Relaxed structures: AgTlI2

In AgTlI2, a fraction x of the Tl atoms was replaced by In. Every composition used one cell of 8 atoms with 2 of these sites, and the atoms and the lattice relaxed.

AgTlI2 (I4/mcm), relaxed in WC (Quantum ESPRESSO):
{"group": "I4/mcm", "cell": {"a": 8.197, "c": 7.573}, "sites": [["Ag", "4b", 0, 0.5, 0.25], ["I", "8h", 0.1818, 0.3182, 0.5], ["Tl", "4a", 0, 0, 0.25]]}

Ag2TlInI4 (I422), relaxed in WC (Quantum ESPRESSO):
{"group": "I422", "cell": {"a": 8.194, "c": 7.517}, "sites": [["Ag", "4c", 0, 0.5, 0], ["I", "8j", 0.1826, 0.3174, 0.25], ["In", "2a", 0, 0, 0], ["Tl", "2b", 0, 0, 0.5]]}

AgInI2 (I4/mcm), relaxed in WC (Quantum ESPRESSO):
{"group": "I4/mcm", "cell": {"a": 8.197, "c": 7.445}, "sites": [["Ag", "4b", 0, 0.5, 0.25], ["I", "8h", 0.1836, 0.3164, 0.5], ["In", "4a", 0, 0, 0.25]]}
